Relaxed structures: WMo2S4Se2

A uniaxial stress strained WMo2S4Se2 along [1-100]. Positive strain is tensile. Indices refer to the conventional cell of the ordered crystal (P3m1). The atoms and the rest of the lattice relaxed, so that the only stress is the imposed one.

WMo2S4Se2 (P3m1), +0.75% uniaxial strain along [1-100], relaxed in rev-vdW-DF2 (VASP):
{"group": "Cm", "cell": {"a": 5.611, "b": 3.21, "c": 18.763, "beta": 90.13}, "sites": [["Mo", "2a", 0.167, 0.5, 0.67], ["Mo", "2a", 0.3337, 0, 0.3316], ["S", "2a", 0.0004, 0, 0.7527], ["S", "2a", 0.1659, 0.5, 0.2497], ["S", "2a", 0.3324, 0, 0.9103], ["S", "2a", 0.4992, 0.5, 0.5875], ["Se", "2a", 0.1672, 0.5, 0.423], ["Se", "2a", 0.3338, 0, 0.0846], ["W", "2a", 0.0003, 0, 0.9927]]}

WMo2S4Se2 (P3m1), +1.5% uniaxial strain along [1-100], relaxed in rev-vdW-DF2 (VASP):
{"group": "Cm", "cell": {"a": 5.653, "b": 3.205, "c": 18.727, "beta": 90.24}, "sites": [["Mo", "2a", 0.1673, 0.5, 0.67], ["Mo", "2a", 0.3341, 0, 0.3316], ["S", "2a", 0.0008, 0, 0.7527], ["S", "2a", 0.1652, 0.5, 0.2497], ["S", "2a", 0.3317, 0, 0.9103], ["S", "2a", 0.4985, 0.5, 0.5875], ["Se", "2a", 0.1677, 0.5, 0.423], ["Se", "2a", 0.3342, 0, 0.0846], ["W", "2a", 0.0007, 0, 0.9927]]}

WMo2S4Se2 (P3m1), +2.25% uniaxial strain along [1-100], relaxed in rev-vdW-DF2 (VASP):
{"group": "Cm", "cell": {"a": 5.695, "b": 3.2, "c": 18.691, "beta": 90.34}, "sites": [["Mo", "2a", 0.1675, 0.5, 0.67], ["Mo", "2a", 0.3344, 0, 0.3316], ["S", "2a", 0.0011, 0, 0.7526], ["S", "2a", 0.1645, 0.5, 0.2497], ["S", "2a", 0.3311, 0, 0.9104], ["S", "2a", 0.4978, 0.5, 0.5875], ["Se", "2a", 0.168, 0.5, 0.423], ["Se", "2a", 0.3346, 0, 0.0846], ["W", "2a", 0.0011, 0, 0.9927]]}

WMo2S4Se2 (P3m1), +2.25% uniaxial strain along [1-100], other dimensions held, relaxed in rev-vdW-DF2 (VASP):
{"group": "Cm", "cell": {"a": 5.694, "b": 3.215, "c": 18.774, "beta": 90.0}, "sites": [["Mo", "2a", 0.1674, 0.5, 0.33], ["Mo", "2a", 0.3342, 0, 0.6685], ["S", "2a", 0.1661, 0.5, 0.7498], ["S", "2a", 0.3328, 0, 0.0892], ["S", "2a", 0.4995, 0.5, 0.4121], ["S", "2a", 0.4997, 0.5, 0.2478], ["Se", "2a", 0.1664, 0.5, 0.5776], ["Se", "2a", 0.333, 0, 0.9159], ["W", "2a", 0.0009, 0, 0.0073]]}
